Relaxed structures: WTe2

The amount of Ta in a sheet of WTe2 was varied, by putting it in place of one W atom in cells of 36, 21 and 12 atoms. In each cell the atoms and the in-plane lattice relaxed.

Ta substituting for W in a sheet of WTe2, 8.33% Ta, relaxed in PBEsol (GPAW):
36
Lattice="0 12.115 0 -10.4919 -6.0575 0 0 0 16.6252" pbc="T T F"
Te -7.002 -2.023 6.511
Te -3.505 -2.025 6.5
Te -8.743 1.019 6.5
Te -5.255 1.005 6.5
Te -1.779 0.992 6.482
Te -6.987 4.033 6.5
Te -3.49 4.034 6.511
Te 0 4.073 6.482
Te -8.713 7.05 6.482
Te -5.237 7.063 6.5
Te -1.749 7.077 6.5
Te 0 10.104 6.511
W -8.744 -0.989 8.313
W -5.249 -1.011 8.313
W -1.767 -1.02 8.313
W -6.995 2.019 8.313
W -3.515 2.008 8.313
Ta 0 2.019 8.313
W -8.725 5.038 8.313
W -5.243 5.046 8.313
W -1.748 5.069 8.313
W -6.977 8.066 8.313
W -3.497 8.077 8.313
W 0 8.08 8.313
Te -7.002 -2.023 10.114
Te -3.505 -2.025 10.125
Te -8.743 1.019 10.125
Te -5.255 1.005 10.125
Te -1.779 0.992 10.143
Te -6.987 4.033 10.125
Te -3.49 4.034 10.114
Te 0 4.073 10.143
Te -8.713 7.05 10.143
Te -5.237 7.063 10.125
Te -1.749 7.077 10.125
Te 0 10.104 10.114

Ta substituting for W in a sheet of WTe2, 14.3% Ta, spin-polarized, relaxed in PBEsol (GPAW):
21
Lattice="8.7563 -3.0333 0 -1.7513 9.0998 0 0 0 16.6252" pbc="T T F"
Te 6.958 -2.046 6.505
Te 1.795 0.982 6.505
Te 5.277 1.007 6.494
Te 3.487 4.026 6.494
Te 0.003 4.097 6.505
Te 6.997 4.067 6.494
Te 1.751 7.078 6.465
W 5.19 -1.005 8.313
Ta 0 2.022 8.313
W 3.56 2.019 8.313
W 6.979 2.074 8.313
W 5.222 5.007 8.313
W 1.788 5.108 8.313
W 0.027 8.03 8.313
Te 6.958 -2.046 10.12
Te 1.795 0.982 10.12
Te 5.277 1.007 10.131
Te 3.487 4.026 10.131
Te 0.003 4.097 10.12
Te 6.997 4.067 10.131
Te 1.751 7.078 10.16

Ta substituting for W in a sheet of WTe2, 25% Ta, relaxed in PBEsol (GPAW):
12
Lattice="7.0112 0 0 -3.5056 6.0718 0 0 0 16.6252" pbc="T T F"
Te 1.763 1.006 6.435
Te 5.248 1.006 6.435
Te 0 4.059 6.435
Te 3.506 4.048 6.629
W 3.506 1.873 8.313
Ta 0 2.024 8.313
W -1.622 5.135 8.313
W 1.622 5.135 8.313
Te 3.506 4.048 9.996
Te 1.763 1.006 10.19
Te 5.248 1.006 10.19
Te 0 4.059 10.19

Ta substituting for W in a sheet of WTe2, 25% Ta, relaxed in r2SCAN (VASP):
12
Lattice="7.1445 0 0 -3.5722 6.1873 0 0 0 16.6252" pbc="T T F"
Te 1.799 1.024 6.459
Te 5.345 1.024 6.459
Te 0 4.14 6.459
Te 3.572 4.125 6.629
W 3.572 1.928 8.313
Ta 0 2.062 8.313
W -1.67 5.223 8.313
W 1.67 5.223 8.313
Te 3.572 4.125 9.996
Te 1.799 1.024 10.166
Te 5.345 1.024 10.166
Te 0 4.14 10.166
